Tetragonal In2CdF4 from first principles

This crystal was derived from In2CoF4 (I4/mmm; itself made from Tl2CoF4 by substitution) by replacing Co by Fe, then replacing Fe by Cd.

The geometry is from r2SCAN (our DFT code, 500 eV cutoff) under symmetry constraints. Single-point runs followed with the hybrid HSE06 (our DFT code). Values from PBEsol (VASP) follow a separate relaxation.

Computing times, on virtual CPUs of a shared Intel Xeon (Granite Rapids) server
Method | k-points | One run
r2SCAN (our DFT code) | 9×9×9 | 3.4 min on 1 CPU
r2SCAN (GPAW) | 9×9×9 | not given
PBEsol (VASP) | 9×9×9 | not given
r2SCAN+rVV10 (our DFT code) | 9×9×9 | 1.8 min on 1 CPU
HSE06 (our DFT code) | 5×5×5 | 1.9 min on 2 CPUs
One run is the wall time to compute the 7-atom cell from scratch, at fixed geometry with those k-points, plus any analysis of its bands, orbitals and charges, which differs between methods.

A machine-learned potential finds that this structure, once disturbed, distorts and gains at least 51 meV per atom.

Property | Method and value
Band gap (eV) | r2SCAN gives 2.70, HSE06 gives 3.28, PBEsol gives 2.33
Formation energy (eV/atom) | r2SCAN gives −1.984, PBEsol gives −1.762
Volume per atom (Å³) | r2SCAN gives 18.62, PBEsol gives 18.44
Harmonic-mean electron mass (m_e) | r2SCAN gives 0.492, PBEsol gives 0.498
Harmonic-mean hole mass (m_e) | r2SCAN gives 2.31, PBEsol gives 2.45

In r2SCAN the gap is indirect; the valence edge is mainly In s and F p.

At 0 K, the machine-learned potential CHGNet 0.3.0 finds it unstable, with imaginary vibration at the zone centre (down to 60i cm⁻¹).

The crystal is tetragonal (I4/mmm). Its primitive cell in JSON:
{"lattice_angstrom": [[-4.4251, 0.0, 0.0], [0.0, 4.4251, 0.0], [2.2125, -2.2125, -6.6556]], "species": ["F", "F", "F", "F", "Cd", "In", "In"], "fractional": [[0.8312, 0.8312, 0.6623], [0.1688, 0.1688, 0.3377], [0.0, 0.5, 0.0], [0.5, 0.0, 0.0], [0.0, 0.0, 0.0], [0.6517, 0.6517, 0.3034], [0.3483, 0.3483, 0.6966]]}